Tetragonal B7NSb6 from first principles

This crystal was built from B7NP6 (I-4m2; itself made from BP by substitution) by replacing P by Sb.

Method
r2SCAN: meta-GGA DFT (our DFT code), gave the structure
PET-OMat-S: machine-learned potential, relaxed for itself
mTASK: meta-GGA DFT (VASP), at the r2SCAN geometry

Computing times, on virtual CPUs of a shared Intel Xeon server
Method | k-points | One run
r2SCAN (our DFT code) | 8×8×8 | 99 s on 2 CPUs
r2SCAN (VASP) | 8×8×8 | not given
r2SCAN+D3(BJ) (VASP) | 8×8×8 | not given
mTASK (VASP) | 8×8×8 | not given
HSE06 (our DFT code) | 8×8×8 | 2.1 min on 16 CPUs
PET-OMat-S | n/a | under 1 s on 1 CPU
One run is the wall time to compute the 14-atom cell from scratch, at fixed geometry with those k-points, plus any analysis of its bands, orbitals and charges, which differs between methods.

A machine-learned potential finds that this structure, once disturbed, distorts and gains at least 243 meV per atom. Spin-orbit coupling is left out of the properties listed below, though the crystal holds Sb. mTASK is a more strongly nonlocal form of the meta-GGA TASK, made for the gaps of low-dimensional materials. The density of states is a broadened average over interpolated bands, and can be 20% or more from the value at the Fermi level itself.

Structure
Tetragonal, I-4m2 (No. 119), with a = 3.598 Å, c = 35.178 Å
B 4e (0, 0, 0.1517), 4e (0, 0, 0.2737), 4e (0, 0, 0.4241), 2a (0, 0, 0)
N 2c (0, 1/2, 1/4)
Sb 4f (1/2, 0, 0.1894), 4f (0, 1/2, 0.1138), 4f (1/2, 0, 0.0379)

Stability
At 0 K, PET-OMat-S finds it unstable, with imaginary vibration at the zone centre (down to 567i cm⁻¹). In r2SCAN it is unstable against its elements.

Properties
Band gap (eV): r2SCAN gives 0.00, mTASK gives 0.13
Formation energy (eV/atom): r2SCAN gives 0.533, PET-OMat-S gives 0.574
Volume per atom (Å³): r2SCAN gives 16.26, PET-OMat-S gives 16.46
Density of states within 0.4 eV of E_F (states/eV per atom): r2SCAN gives 0.06

It has no band gap in r2SCAN.